Relaxed structures: Sc8As3SeS4

In Sc8As3SeS4, one S atom in 8 (site 1 of 2) was replaced by Te or I. All runs used one cell of 32 atoms, in which the atoms and the lattice relaxed.

Sc8As3SeS4 (R-3m), relaxed in r2SCAN+SOC:
{"group": "R-3m", "cell": {"a": 7.563, "c": 18.488}, "sites": [["As", "9d", 0, 0.5, 0.5], ["S", "3a", 0, 0, 0], ["S", "9e", 0, 0.5, 0], ["Sc", "6c", 0, 0, 0.2505], ["Sc", "18h", 0.0088, 0.5044, 0.7471], ["Se", "3b", 0, 0, 0.5]]}

Sc8As3SeS4 (R-3m), relaxed in HISS:
{"group": "R-3m", "cell": {"a": 7.532, "c": 18.392}, "sites": [["As", "9d", 0, 0.5, 0.5], ["S", "3a", 0, 0, 0], ["S", "9e", 0, 0.5, 0], ["Sc", "6c", 0, 0, 0.2502], ["Sc", "18h", 0.0101, 0.5051, 0.747], ["Se", "3b", 0, 0, 0.5]]}

Te substituting for S (site 1 of 2) in Sc8As3SeS4 (R-3m), 1 in 8, relaxed in r2SCAN:
{"group": "R-3m", "cell": {"a": 7.625, "c": 37.291}, "sites": [["As", "18h", 0.0001, 0.5, 0.7503], ["S", "3b", 0, 0, 0.5], ["S", "9d", 0, 0.5, 0.5], ["S", "9e", 0, 0.5, 0], ["Sc", "6c", 0, 0, 0.1255], ["Sc", "6c", 0, 0, 0.3751], ["Sc", "18h", 0.0126, 0.5063, 0.1267], ["Sc", "18h", 0.0163, 0.5081, 0.377], ["Se", "6c", 0, 0, 0.2458], ["Te", "3a", 0, 0, 0]]}

Te substituting for S (site 1 of 2) in Sc8As3SeS4 (R-3m), 1 in 8, relaxed in PBEsol:
{"group": "R-3m", "cell": {"a": 7.531, "c": 36.819}, "sites": [["As", "18h", 0.0006, 0.5003, 0.7501], ["S", "3b", 0, 0, 0.5], ["S", "9d", 0, 0.5, 0.5], ["S", "9e", 0, 0.5, 0], ["Sc", "6c", 0, 0, 0.1261], ["Sc", "6c", 0, 0, 0.3744], ["Sc", "18h", 0.0113, 0.5057, 0.1272], ["Sc", "18h", 0.02, 0.51, 0.3764], ["Se", "6c", 0, 0, 0.2454], ["Te", "3a", 0, 0, 0]]}

Te substituting for S (site 1 of 2) in Sc8As3SeS4 (R-3m), 1 in 8, relaxed in r2SCAN+SOC:
{"group": "R-3m", "cell": {"a": 7.624, "c": 37.287}, "sites": [["As", "18h", 0.0001, 0.5, 0.7503], ["S", "3b", 0, 0, 0.5], ["S", "9d", 0, 0.5, 0.5], ["S", "9e", 0, 0.5, 0], ["Sc", "6c", 0, 0, 0.1255], ["Sc", "6c", 0, 0, 0.3751], ["Sc", "18h", 0.0126, 0.5063, 0.1268], ["Sc", "18h", 0.0164, 0.5082, 0.377], ["Se", "6c", 0, 0, 0.2458], ["Te", "3a", 0, 0, 0]]}

Te substituting for S (site 1 of 2) in Sc8As3SeS4 (R-3m), 1 in 8, relaxed in HSE06:
{"group": "R-3m", "cell": {"a": 7.598, "c": 37.144}, "sites": [["As", "18h", 0.0005, 0.5002, 0.7502], ["S", "3b", 0, 0, 0.5], ["S", "9d", 0, 0.5, 0.5], ["S", "9e", 0, 0.5, 0], ["Sc", "6c", 0, 0, 0.1256], ["Sc", "6c", 0, 0, 0.375], ["Sc", "18h", 0.0136, 0.5068, 0.1269], ["Sc", "18h", 0.0179, 0.509, 0.3769], ["Se", "6c", 0, 0, 0.2454], ["Te", "3a", 0, 0, 0]]}

Te substituting for S (site 1 of 2) in Sc8As3SeS4 (R-3m), 1 in 8, relaxed in HISS:
{"group": "R-3m", "cell": {"a": 7.59, "c": 37.109}, "sites": [["As", "18h", 0.0003, 0.5002, 0.7502], ["S", "3b", 0, 0, 0.5], ["S", "9d", 0, 0.5, 0.5], ["S", "9e", 0, 0.5, 0], ["Sc", "6c", 0, 0, 0.1254], ["Sc", "6c", 0, 0, 0.3752], ["Sc", "18h", 0.0141, 0.507, 0.1267], ["Sc", "18h", 0.0167, 0.5083, 0.3771], ["Se", "6c", 0, 0, 0.2455], ["Te", "3a", 0, 0, 0]]}

I substituting for S (site 1 of 2) in Sc8As3SeS4 (R-3m), 1 in 8, relaxed in r2SCAN:
{"group": "R-3m", "cell": {"a": 7.626, "c": 37.329}, "sites": [["As", "18h", 0.0018, 0.5009, 0.7497], ["I", "3a", 0, 0, 0], ["S", "3b", 0, 0, 0.5], ["S", "9d", 0, 0.5, 0.5], ["S", "9e", 0, 0.5, 0], ["Sc", "6c", 0, 0, 0.1253], ["Sc", "6c", 0, 0, 0.3749], ["Sc", "18h", 0.0132, 0.5066, 0.1263], ["Sc", "18h", 0.0312, 0.5156, 0.3777], ["Se", "6c", 0, 0, 0.2438]]}

I substituting for S (site 1 of 2) in Sc8As3SeS4 (R-3m), 1 in 8, relaxed in PBEsol:
{"group": "R-3m", "cell": {"a": 7.534, "c": 36.813}, "sites": [["As", "18h", 0.0022, 0.5011, 0.7496], ["I", "3a", 0, 0, 0], ["S", "3b", 0, 0, 0.5], ["S", "9d", 0, 0.5, 0.5], ["S", "9e", 0, 0.5, 0], ["Sc", "6c", 0, 0, 0.1259], ["Sc", "6c", 0, 0, 0.3743], ["Sc", "18h", 0.0127, 0.5064, 0.1269], ["Sc", "18h", 0.0319, 0.5159, 0.3771], ["Se", "6c", 0, 0, 0.2438]]}

I substituting for S (site 1 of 2) in Sc8As3SeS4 (R-3m), 1 in 8, relaxed in r2SCAN+SOC:
{"group": "R-3m", "cell": {"a": 7.625, "c": 37.326}, "sites": [["As", "18h", 0.0018, 0.5009, 0.7497], ["I", "3a", 0, 0, 0], ["S", "3b", 0, 0, 0.5], ["S", "9d", 0, 0.5, 0.5], ["S", "9e", 0, 0.5, 0], ["Sc", "6c", 0, 0, 0.1253], ["Sc", "6c", 0, 0, 0.3749], ["Sc", "18h", 0.0133, 0.5066, 0.1263], ["Sc", "18h", 0.0313, 0.5157, 0.3777], ["Se", "6c", 0, 0, 0.2438]]}

I substituting for S (site 1 of 2) in Sc8As3SeS4 (R-3m), 1 in 8, relaxed in HSE06:
{"group": "R-3m", "cell": {"a": 7.601, "c": 37.176}, "sites": [["As", "18h", 0.0025, 0.5012, 0.7495], ["I", "3a", 0, 0, 0], ["S", "3b", 0, 0, 0.5], ["S", "9d", 0, 0.5, 0.5], ["S", "9e", 0, 0.5, 0], ["Sc", "6c", 0, 0, 0.1254], ["Sc", "6c", 0, 0, 0.3749], ["Sc", "18h", 0.0137, 0.5069, 0.1262], ["Sc", "18h", 0.0338, 0.5169, 0.3776], ["Se", "6c", 0, 0, 0.2433]]}

I substituting for S (site 1 of 2) in Sc8As3SeS4 (R-3m), 1 in 8, relaxed in HISS:
{"group": "R-3m", "cell": {"a": 7.591, "c": 37.162}, "sites": [["As", "18h", 0.0024, 0.5012, 0.7495], ["I", "3a", 0, 0, 0], ["S", "3b", 0, 0, 0.5], ["S", "9d", 0, 0.5, 0.5], ["S", "9e", 0, 0.5, 0], ["Sc", "6c", 0, 0, 0.1251], ["Sc", "6c", 0, 0, 0.3751], ["Sc", "18h", 0.0138, 0.5069, 0.126], ["Sc", "18h", 0.034, 0.517, 0.3778], ["Se", "6c", 0, 0, 0.2432]]}
